Computed properties of SrNiSnPb2 (I4mm)

SrNiSnPb2 was derived from SrNiGe3 (I4mm) by replacing Ge by Pb, then replacing 33.3% of the Pb by Sn in an ordered pattern.

How was it computed?
VASP relaxed the cell in r2SCAN, with PBE PAW potentials (Ni, Sr_sv, Sn_d, Pb_d), a 450 eV cutoff, Gaussian smearing of 0.1 eV. A copy was also relaxed with PBEsol (VASP) and the machine-learned potential PET-OMat-S.

Computing times, on virtual CPUs of a shared Intel Xeon server
Method | k-points | One run
r2SCAN (VASP) | 9×9×9 | not given
r2SCAN (GPAW) | 9×9×9 | 7.4 min on 8 CPUs
PBEsol (VASP) | 9×9×9 | not given
r2SCAN+rVV10 (VASP) | 9×9×9 | not given
OFR2 (VASP) | 9×9×9 | not given
PET-OMat-S | n/a | under 1 s on 1 CPU
One run is the wall time to compute the 5-atom cell from scratch, at fixed geometry with those k-points, plus any analysis of its bands, orbitals and charges, which differs between methods.

The properties listed below are for a state with no moment on Ni. The density of states is a broadened average over interpolated bands, and can be 20% or more from the value at the Fermi level itself.

Where are the atoms?
data_SrNiSnPb2
_symmetry_space_group_name_H-M 'I4mm'
_symmetry_Int_Tables_number 107
_cell_length_a 4.883
_cell_length_b 4.883
_cell_length_c 11.096
_cell_angle_alpha 90
_cell_angle_beta 90
_cell_angle_gamma 90
loop_
_atom_site_label
_atom_site_fract_x
_atom_site_fract_y
_atom_site_fract_z
Ni1 0 0 0.6517
Sn1 0 0 0.4297
Pb1 0 0.5 0.2447
Sr1 0 0 0.992

What is known of its stability?
At 0 K, PET-OMat-S finds no imaginary vibration in a supercell of 40 atoms. Its r2SCAN energy of mixing from SrNiPb3 and SrNiSn3 in the I4mm structure is +7 meV/atom.

What does the calculation predict?
Property | Method and value
Formation energy (eV/atom) | r2SCAN gives −0.348, PBEsol gives −0.329, PET-OMat-S gives −0.285
Volume per atom (Å³) | r2SCAN gives 26.46, PBEsol gives 25.77, PET-OMat-S gives 27.21
Bulk modulus (GPa) | PET-OMat-S gives 47
Density of states within 0.4 eV of E_F (states/eV per atom) | r2SCAN gives 0.39, PBEsol gives 0.40

It has no band gap in r2SCAN.